Monoclinic Pb2Hg3Se2Te3 from first principles

Pb2Hg3Se2Te3 was built from Sn2Ge3Se2Te3 (C2/m; itself made from GeTe by substitution) by replacing Ge by Hg, then replacing Sn by Pb.

How was it computed?
VASP relaxed the cell in r2SCAN, with PBE PAW potentials (Se, Te, Hg, Pb_d), a 500 eV cutoff, Gaussian smearing of 0.1 eV. A copy was also relaxed with PBEsol (VASP) and the machine-learned potential PET-OMat-S.

Computing times, on virtual CPUs of a shared Intel Xeon server
Method | k-points | One run
r2SCAN (VASP) | 7×7×7 | not given
r2SCAN (GPAW) | 7×7×7 | 37 min on 8 CPUs
PBEsol (VASP) | 7×7×7 | not given
r2SCAN-L (VASP) | 7×7×7 | not given
HSE06 (VASP) | 4×4×4 | not given
PET-OMat-S | n/a | under 1 s on 1 CPU
One run is the wall time to compute the 10-atom cell from scratch, at fixed geometry with those k-points, plus any analysis of its bands, orbitals and charges, which differs between methods.

A machine-learned potential finds that this structure, once disturbed, distorts and gains at least 46 meV per atom. The density of states is a broadened average over interpolated bands, and can be 20% or more from the value at the Fermi level itself.

Where are the atoms?
The crystal is monoclinic (C2/m). Its primitive cell in extended XYZ format, in Å:
10
Lattice="0 -4.373 0 -7.2628 2.1865 0.0011 -1.98 2.1865 -9.2452" pbc="T T T"
Hg -6.613 2.187 -3.82
Hg 0 -2.187 0
Hg -2.63 -2.187 -5.424
Se -1.369 -2.187 -2.975
Se -7.874 2.187 -6.269
Pb -3.065 0 -1.918
Pb -6.178 0 -7.326
Te -5.523 -2.187 -1.068
Te -3.72 2.187 -8.176
Te -4.621 0 -4.622

What does the calculation predict?
Property | r2SCAN | PBEsol | PET-OMat-S
Formation energy (eV/atom) | −0.243 | −0.189 | −0.179
Volume per atom (Å³) | 29.36 | 27.73 | 30.71
Density of states at E_F (states/eV per atom) | 0.13 | 0.26 | n/a

It has no band gap in r2SCAN.

What is known of its stability?
At 0 K, PET-OMat-S finds it unstable, with imaginary vibration at the zone centre (down to 35i cm⁻¹).